Relaxed structures: Sn2ZnO3

In Sn2ZnO3, every Zn atom was replaced by Mg or Cu. Each began in the structure of Sn2ZnO3, and the atoms and the lattice relaxed within its symmetry.

Sn2ZnO3 (Cmm2), unstable to distortion according to a learned potential, relaxed in r2SCAN (VASP):
{"group": "Cmm2", "cell": {"a": 5.407, "b": 16.227, "c": 4.829}, "sites": [["O", "4c", 0.25, 0.25, 0.0135], ["O", "8f", 0.2481, 0.4175, 0.0203], ["Sn", "2a", 0, 0, 0.7888], ["Sn", "2b", 0, 0.5, 0.2636], ["Sn", "4e", 0, 0.3348, 0.7872], ["Zn", "4e", 0, 0.1671, 0.1325]]}

Sn2ZnO3 (Cmm2), unstable to distortion according to a learned potential, relaxed in LDA (VASP):
{"group": "Cmm2", "cell": {"a": 5.341, "b": 16.041, "c": 4.561}, "sites": [["O", "4c", 0.25, 0.25, 0.0103], ["O", "8f", 0.2488, 0.4172, 0.0231], ["Sn", "2a", 0, 0, 0.7783], ["Sn", "2b", 0, 0.5, 0.2795], ["Sn", "4e", 0, 0.3355, 0.7729], ["Zn", "4e", 0, 0.1675, 0.1418]]}

Sn2ZnO3 (Cmm2), unstable to distortion according to a learned potential, relaxed in RPBE (SIESTA) (doubtful: it relaxed to a cell whose proportions differ from the given one's by over 8%):
{"group": "Cmm2", "cell": {"a": 5.615, "b": 16.828, "c": 5.654}, "sites": [["O", "4c", 0.25, 0.25, 0.9962], ["O", "8f", 0.2499, 0.4167, 0.9732], ["Sn", "2a", 0, 0, 0.1771], ["Sn", "2b", 0, 0.5, 0.7608], ["Sn", "4e", 0, 0.3373, 0.1881], ["Zn", "4e", 0, 0.1685, 0.9003]]}

Sn2MgO3 (Cmm2), relaxed in r2SCAN (VASP):
{"group": "Cmm2", "cell": {"a": 5.395, "b": 16.182, "c": 4.897}, "sites": [["Mg", "4e", 0, 0.1679, 0.1291], ["O", "4c", 0.25, 0.25, 0.0151], ["O", "8f", 0.249, 0.4171, 0.0195], ["Sn", "2a", 0, 0, 0.7921], ["Sn", "2b", 0, 0.5, 0.2551], ["Sn", "4e", 0, 0.3344, 0.7932]]}

Sn2MgO3 (Cmm2), relaxed in LDA (VASP):
{"group": "Cmm2", "cell": {"a": 5.339, "b": 16.018, "c": 4.626}, "sites": [["Mg", "4e", 0, 0.1683, 0.1397], ["O", "4c", 0.25, 0.25, 0.0101], ["O", "8f", 0.2491, 0.4171, 0.0219], ["Sn", "2a", 0, 0, 0.7823], ["Sn", "2b", 0, 0.5, 0.2706], ["Sn", "4e", 0, 0.3353, 0.78]]}

Sn2MgO3 (Cmm2), relaxed in RPBE (SIESTA) (doubtful: it relaxed to a cell whose proportions differ from the given one's by over 8%):
{"group": "Cmm2", "cell": {"a": 5.626, "b": 16.859, "c": 5.833}, "sites": [["Mg", "4e", 0, 0.1688, 0.9056], ["O", "4c", 0.25, 0.25, 0.9891], ["O", "8f", 0.2493, 0.0835, 0.9759], ["Sn", "2a", 0, 0, 0.1734], ["Sn", "2b", 0, 0.5, 0.7761], ["Sn", "4e", 0, 0.3364, 0.1786]]}

Sn2CuO3 (Cmm2), relaxed in LDA (VASP):
{"group": "Cmm2", "cell": {"a": 5.316, "b": 15.942, "c": 4.495}, "sites": [["Cu", "4e", 0, 0.1679, 0.1052], ["O", "4c", 0.25, 0.25, 0.0301], ["O", "8f", 0.2495, 0.4171, 0.0307], ["Sn", "2a", 0, 0, 0.7779], ["Sn", "2b", 0, 0.5, 0.2859], ["Sn", "4e", 0, 0.3356, 0.7714]]}
